Computed properties of TiMoPt4 (Pmmm)

This crystal was built from NbMoPt4 (Pmmm) by replacing Nb by V, then replacing V by Ti.

How was it computed?
The geometry is from r2SCAN (VASP, 500 eV cutoff) under symmetry constraints. Values from PBEsol (VASP) and the machine-learned potential MACE-MPA-0 follow a separate relaxation.

Computing times, on virtual CPUs of a shared Intel Xeon server
Method | k-points | One run
r2SCAN (VASP) | 15×10×5 | not given
r2SCAN (GPAW) | 15×10×5 | 2.6 min on 8 CPUs
PBEsol (VASP) | 15×10×5 | not given
v2-sregTM (VASP) | 15×10×5 | not given
MACE-MPA-0 | n/a | under 1 s on 1 CPU
One run is the wall time to compute the 6-atom cell from scratch, at fixed geometry with those k-points, plus any analysis of its bands, orbitals and charges, which differs between methods.

The density of states is a broadened average over interpolated bands, and can be 20% or more from the value at the Fermi level itself.

Where are the atoms?
The crystal is orthorhombic, Pmmm (No. 47), with a = 2.792 Å, b = 3.870 Å, c = 8.442 Å. Its sites are Ti 1a (0, 0, 0); Mo 1h (1/2, 1/2, 1/2); Pt 2q (0, 0, 0.338), 2t (1/2, 1/2, 0.163).

What is known of its stability?
At 0 K, MACE-MPA-0 finds no imaginary vibration in a supercell of 48 atoms.

What does the calculation predict?
Property | Method and value
Formation energy (eV/atom) | r2SCAN gives −0.676, PBEsol gives −0.657, MACE-MPA-0 gives −0.622
Volume per atom (Å³) | r2SCAN gives 15.20, PBEsol gives 14.89, MACE-MPA-0 gives 15.54
Bulk modulus (GPa) | MACE-MPA-0 gives 244
Density of states at E_F (states/eV per atom) | r2SCAN gives 0.57, PBEsol gives 0.60

It has no band gap in r2SCAN, and the states at the Fermi level are mainly Pt d, Mo d and Ti d.